Relaxed structures: K2Ga3

One point defect at a time was put into K2Ga3: K vacancy (16-fold site); Ga vacancy (5-fold site); Ga vacancy (4-fold site). The perfect cell has 30 atoms. Its lattice was held, and the atoms relaxed.

A neutral K vacancy (16-fold site) in K2Ga3 (I4/mmm), 30-atom cell, relaxed in r2SCAN:
{"group": "F222", "cell": {"a": 8.627, "b": 14.682, "c": 25.88}, "sites": [["Ga", "8f", 0, 0.1361, 0.5], ["Ga", "16k", 0.0161, 0.1359, 0.8324], ["Ga", "16k", 0.1474, 0.0022, 0.4501], ["Ga", "16k", 0.1479, 0.0132, 0.2155], ["Ga", "16k", 0.1481, 0.0003, 0.1171], ["K", "4c", 0.25, 0.25, 0.25], ["K", "8f", 0, 0.11, 0], ["K", "8h", 0.25, 0.25, 0.0889], ["K", "8h", 0.25, 0.25, 0.5811], ["K", "16k", 0.0475, 0.1197, 0.6789]]}

A neutral K vacancy (16-fold site) in K2Ga3 (I4/mmm), 30-atom cell, relaxed in LDA:
{"group": "F222", "cell": {"a": 8.465, "b": 14.161, "c": 25.394}, "sites": [["Ga", "8f", 0, 0.1394, 0.5], ["Ga", "16k", 0.0175, 0.1392, 0.8323], ["Ga", "16k", 0.1479, 0.0024, 0.45], ["Ga", "16k", 0.1481, 0.0137, 0.2156], ["Ga", "16k", 0.1483, 0.0007, 0.117], ["K", "4c", 0.25, 0.25, 0.25], ["K", "8f", 0, 0.1102, 0], ["K", "8h", 0.25, 0.25, 0.0892], ["K", "8h", 0.25, 0.25, 0.5808], ["K", "16k", 0.0478, 0.119, 0.6787]]}

A neutral Ga vacancy (5-fold site) in K2Ga3 (I4/mmm), 30-atom cell, relaxed in r2SCAN:
29
Lattice="-3.05 -3.05 -7.3409 3.05 3.05 -7.3409 12.2001 -6.1 0" pbc="T T T"
K 9.339 -6.127 -11.334
K 2.875 -0.039 -11.152
K 6.076 -3.097 -10.779
Ga 9.121 -3.301 -9.293
Ga 3.02 -2.957 -9.296
K 6.435 -6.196 -8.894
K 5.833 0.002 -8.866
K 12.091 -6.196 -8.75
Ga 3.028 -4.892 -7.438
Ga 13.426 -3.136 -7.403
Ga 9.141 -1.326 -7.437
Ga -1.273 -3.104 -7.299
Ga 1.213 -3.11 -7.28
Ga 4.832 -3.086 -7.267
Ga 7.335 -3.13 -7.274
Ga 10.942 -3.118 -7.327
Ga 3.019 -1.273 -7.165
Ga 9.139 -4.956 -7.106
Ga 3.01 1.272 -6.892
Ga 9.116 -7.53 -6.753
K 5.884 -6.073 -5.711
K 6.267 -0.129 -5.687
K -0.015 -0.074 -5.589
Ga 3.017 -3.219 -5.28
Ga 9.158 -2.971 -5.283
K 9.074 -6.008 -3.578
K 3.105 -0.177 -3.627
K 6.101 -3.118 -3.498
Ga 0.019 0.019 -1.898

A neutral Ga vacancy (5-fold site) in K2Ga3 (I4/mmm), 30-atom cell, relaxed in LDA:
29
Lattice="-2.9927 -2.9927 -7.0805 2.9927 2.9927 -7.0805 11.9708 -5.9854 0" pbc="T T T"
K 9.138 -6.005 -10.879
K 2.852 -0.033 -10.688
K 5.957 -3.039 -10.448
Ga 8.934 -3.197 -9.011
Ga 2.969 -2.944 -9.014
K 6.269 -6.084 -8.582
K 5.778 0.007 -8.558
K 11.864 -6.088 -8.446
Ga 2.971 -4.814 -7.145
Ga 10.738 -3.065 -7.064
Ga 13.169 -3.076 -7.128
Ga 8.968 -1.29 -7.142
Ga 1.186 -3.051 -7.014
Ga 7.192 -3.078 -7.01
Ga -1.248 -3.049 -7.006
Ga 4.748 -3.026 -7.009
Ga 2.963 -1.235 -6.958
Ga 8.967 -4.886 -6.903
Ga 2.948 1.231 -6.682
Ga 8.945 -7.376 -6.513
K 5.807 -5.96 -5.503
K 6.108 -0.122 -5.482
K -0.017 -0.069 -5.378
Ga 8.989 -2.953 -5.053
Ga 2.963 -3.125 -5.048
K 3.039 -0.137 -3.505
K 8.912 -5.926 -3.445
K 5.989 -3.061 -3.394
Ga 11.997 -5.95 -1.872

A neutral Ga vacancy (4-fold site) in K2Ga3 (I4/mmm), 30-atom cell, relaxed in r2SCAN:
{"group": "Fmm2", "cell": {"a": 8.627, "b": 25.88, "c": 14.682}, "sites": [["Ga", "4a", 0, 0, 0.5323], ["Ga", "8c", 0, 0.1644, 0.027], ["Ga", "8c", 0, 0.1689, 0.3002], ["Ga", "16e", 0.1475, 0.0479, 0.6769], ["Ga", "16e", 0.1486, 0.2154, 0.1606], ["Ga", "16e", 0.1497, 0.1168, 0.1668], ["K", "4a", 0, 0, 0.0667], ["K", "4a", 0, 0, 0.2814], ["K", "8b", 0.25, 0.25, 0.4221], ["K", "8c", 0, 0.1587, 0.5567], ["K", "8c", 0, 0.1729, 0.7733], ["K", "16e", 0.2472, 0.0837, 0.9087]]}

A neutral Ga vacancy (4-fold site) in K2Ga3 (I4/mmm), 30-atom cell, relaxed in LDA:
{"group": "Fmm2", "cell": {"a": 8.465, "b": 25.394, "c": 14.161}, "sites": [["Ga", "4a", 0, 0, 0.8041], ["Ga", "8c", 0, 0.1651, 0.3097], ["Ga", "8c", 0, 0.1683, 0.0294], ["Ga", "16e", 0.1475, 0.0481, 0.6561], ["Ga", "16e", 0.1492, 0.2156, 0.1718], ["Ga", "16e", 0.1501, 0.1166, 0.1672], ["K", "4a", 0, 0, 0.0517], ["K", "4a", 0, 0, 0.2679], ["K", "8b", 0.25, 0.25, 0.4124], ["K", "8c", 0, 0.1593, 0.7772], ["K", "8c", 0, 0.1723, 0.5598], ["K", "16e", 0.2469, 0.0835, 0.4237]]}
